Relaxed structures: MgF2

Hydrostatic pressure was applied to MgF2. The atoms and the lattice relaxed at each pressure.

MgF2 (Pa-3), relaxed in r2SCAN (VASP):
{"group": "Pa-3", "cell": {"a": 4.918}, "sites": [["F", "8c", 0.1589, 0.6589, 0.8411], ["Mg", "4a", 0, 0, 0]]}

MgF2 (Pa-3), at 2 GPa, relaxed in r2SCAN (VASP):
{"group": "Pa-3", "cell": {"a": 4.892}, "sites": [["F", "8c", 0.1584, 0.6584, 0.8416], ["Mg", "4a", 0, 0, 0]]}

MgF2 (Pa-3), at 2 GPa, relaxed in PBEsol (VASP):
{"group": "Pa-3", "cell": {"a": 4.912}, "sites": [["F", "8c", 0.1591, 0.6591, 0.8409], ["Mg", "4a", 0, 0, 0]]}

MgF2 (Pa-3), at 2 GPa, relaxed in LDA (Quantum ESPRESSO):
{"group": "Pa-3", "cell": {"a": 4.844}, "sites": [["F", "8c", 0.1584, 0.6584, 0.8416], ["Mg", "4a", 0, 0, 0]]}

MgF2 (Pa-3), at 4 GPa, relaxed in r2SCAN (VASP):
{"group": "Pa-3", "cell": {"a": 4.867}, "sites": [["F", "8c", 0.1579, 0.6579, 0.8421], ["Mg", "4a", 0, 0, 0]]}

MgF2 (Pa-3), at 4 GPa, relaxed in PBEsol (VASP):
{"group": "Pa-3", "cell": {"a": 4.886}, "sites": [["F", "8c", 0.1586, 0.6586, 0.8414], ["Mg", "4a", 0, 0, 0]]}

MgF2 (Pa-3), at 4 GPa, relaxed in LDA (Quantum ESPRESSO):
{"group": "Pa-3", "cell": {"a": 4.82}, "sites": [["F", "8c", 0.1579, 0.6579, 0.8421], ["Mg", "4a", 0, 0, 0]]}

MgF2 (Pa-3), at 8 GPa, relaxed in r2SCAN (VASP):
{"group": "Pa-3", "cell": {"a": 4.823}, "sites": [["F", "8c", 0.1571, 0.6571, 0.8429], ["Mg", "4a", 0, 0, 0]]}

MgF2 (Pa-3), at 8 GPa, relaxed in PBEsol (VASP):
{"group": "Pa-3", "cell": {"a": 4.839}, "sites": [["F", "8c", 0.1576, 0.6576, 0.8424], ["Mg", "4a", 0, 0, 0]]}

MgF2 (Pa-3), at 8 GPa, relaxed in LDA (Quantum ESPRESSO):
{"group": "Pa-3", "cell": {"a": 4.777}, "sites": [["F", "8c", 0.1569, 0.6569, 0.8431], ["Mg", "4a", 0, 0, 0]]}
